Computed properties of SrInP (P4/nmm)

The starting structure is a calculated one from the Alexandria database (agm002179060).

VASP relaxed the cell in r2SCAN, with PBE PAW potentials (P, Sr_sv, In_d), a 450 eV cutoff, Gaussian smearing of 0.1 eV. A copy was also relaxed with PBEsol (VASP) and the machine-learned potential PET-OMat-S.

Computing times, on virtual CPUs of a shared Intel Xeon server
Method | k-points | One run
r2SCAN (VASP) | 9×9×5 | not given
r2SCAN (GPAW) | 9×9×5 | 2.8 min on 8 CPUs
PBEsol (VASP) | 9×9×5 | not given
TASK (VASP) | 9×9×5 | not given
HSE06 (VASP) | 8×8×6 | not given
HSE12 (VASP) | 8×8×6 | not given
PET-OMat-S | n/a | under 1 s on 1 CPU
One run is the wall time to compute the 6-atom cell from scratch, at fixed geometry with those k-points, plus any analysis of its bands, orbitals and charges, which differs between methods. HSE06 (VASP) takes its exact exchange from every second k-point along each axis. HSE12 (VASP) takes its exact exchange from every second k-point along each axis.

The formation energy's elemental references include orthorhombic P. The density of states is a broadened average over interpolated bands, and can be 20% or more from the value at the Fermi level itself.

The crystal is tetragonal (P4/nmm). Its primitive cell in JSON:
{"lattice_angstrom": [[4.349, 0.0, 0.0], [0.0, 4.349, 0.0], [0.0, 0.0, 9.2373]], "species": ["P", "P", "Sr", "Sr", "In", "In"], "fractional": [[0.5, 0.0, 0.8278], [0.0, 0.5, 0.1722], [0.5, 0.0, 0.1611], [0.0, 0.5, 0.8389], [0.5, 0.0, 0.5623], [0.0, 0.5, 0.4377]]}

Formation energy (eV/atom): r2SCAN gives −0.877, PBEsol gives −0.713, PET-OMat-S gives −0.721
Volume per atom (Å³): r2SCAN gives 29.12, PBEsol gives 27.90, PET-OMat-S gives 29.60
Bulk modulus (GPa): PBEsol gives 40, PET-OMat-S gives 35
Density of states at E_F (states/eV per atom): r2SCAN gives 0.21, PBEsol gives 0.27
Shear modulus (GPa): PBEsol gives 25, PET-OMat-S gives 22
Debye temperature from elasticity (K): PBEsol gives 252, PET-OMat-S gives 240
Highest phonon at Γ (cm⁻¹): PBEsol gives 318, PET-OMat-S gives 311

It has no band gap in r2SCAN, and the states at the Fermi level are mainly P p and In p. It has none in HSE06 or HSE12 either.

At 0 K, PBEsol finds no imaginary vibration at the zone centre.